Relaxed structures: KAgCdS2

In KAgCdS2, every Ag atom was replaced by Li, Na or Au. Each began in the structure of KAgCdS2, and the atoms and the lattice relaxed within its symmetry.

KAgCdS2 (P2/c), relaxed in LDA (VASP):
{"group": "P2/c", "cell": {"a": 6.9, "b": 5.236, "c": 6.861, "beta": 104.52}, "sites": [["Ag", "2b", 0.5, 0.5, 0], ["Cd", "2f", 0.5, 0.0057, 0.75], ["K", "2e", 0, 0.2949, 0.25], ["S", "4g", 0.2536, 0.1916, 0.9408]]}

KLiCdS2 (P2/c), unstable to distortion according to a learned potential, relaxed in PBEsol (our DFT code) (doubtful: two programs disagree under PBEsol):
{"group": "P2/c", "cell": {"a": 7.145, "b": 5.595, "c": 6.559, "beta": 104.78}, "sites": [["Cd", "2f", 0.5, 0.0011, 0.25], ["K", "2e", 0, 0.2453, 0.25], ["Li", "2b", 0.5, 0.5, 0], ["S", "4g", 0.2746, 0.2159, 0.9362]]}

KLiCdS2 (P2/c), unstable to distortion according to a learned potential, relaxed in LDA (VASP):
{"group": "P2/c", "cell": {"a": 6.995, "b": 5.444, "c": 6.469, "beta": 105.41}, "sites": [["Cd", "2f", 0.5, 0.002, 0.25], ["K", "2e", 0, 0.2561, 0.25], ["Li", "2b", 0.5, 0.5, 0], ["S", "4g", 0.2666, 0.2171, 0.9313]]}

KNaCdS2 (P2/c), unstable to distortion according to a learned potential, relaxed in PBEsol (our DFT code):
{"group": "P2/c", "cell": {"a": 7.254, "b": 6.73, "c": 6.731, "beta": 98.83}, "sites": [["Cd", "2f", 0.5, 0.0021, 0.75], ["K", "2e", 0, 0.1247, 0.25], ["Na", "2b", 0.5, 0.5, 0], ["S", "4g", 0.2933, 0.1853, 0.9671]]}

KNaCdS2 (P2/c), unstable to distortion according to a learned potential, relaxed in LDA (VASP):
{"group": "P2/c", "cell": {"a": 7.117, "b": 6.573, "c": 6.491, "beta": 101.37}, "sites": [["Cd", "2f", 0.5, 0.0017, 0.75], ["K", "2e", 0, 0.1484, 0.25], ["Na", "2b", 0.5, 0.5, 0], ["S", "4g", 0.2829, 0.1898, 0.9539]]}

KAuCdS2 (P2/c), relaxed in LDA (VASP):
{"group": "P2/c", "cell": {"a": 6.777, "b": 5.197, "c": 7.029, "beta": 104.99}, "sites": [["Au", "2b", 0.5, 0.5, 0], ["Cd", "2f", 0.5, 0.0172, 0.75], ["K", "2e", 0, 0.3042, 0.25], ["S", "4g", 0.2516, 0.1895, 0.947]]}

KNaCdS2 (P2/c), held on the lattice of KAgCdS2, relaxed in r2SCAN (our DFT code):
{"group": "P2/c", "cell": {"a": 7.143, "b": 5.518, "c": 6.937, "beta": 104.35}, "sites": [["Cd", "2f", 0.5, 0.0017, 0.75], ["K", "2e", 0, 0.281, 0.25], ["Na", "2b", 0.5, 0.5, 0], ["S", "4g", 0.2571, 0.1691, 0.9415]]}

KNaCdS2 (P2/c), held on the lattice of KAgCdS2, relaxed in PBEsol (our DFT code):
{"group": "P2/c", "cell": {"a": 7.051, "b": 5.418, "c": 6.895, "beta": 104.47}, "sites": [["Cd", "2f", 0.5, 0.0012, 0.75], ["K", "2e", 0, 0.29, 0.25], ["Na", "2b", 0.5, 0.5, 0], ["S", "4g", 0.2532, 0.1645, 0.9403]]}

KNaCdS2 (P2/c), held on the lattice of KAgCdS2, relaxed in LDA (VASP):
{"group": "P2/c", "cell": {"a": 6.9, "b": 5.242, "c": 6.855, "beta": 104.56}, "sites": [["Cd", "2f", 0.5, 0.0013, 0.75], ["K", "2e", 0, 0.3076, 0.25], ["Na", "2b", 0.5, 0.5, 0], ["S", "4g", 0.2463, 0.1616, 0.9396]]}
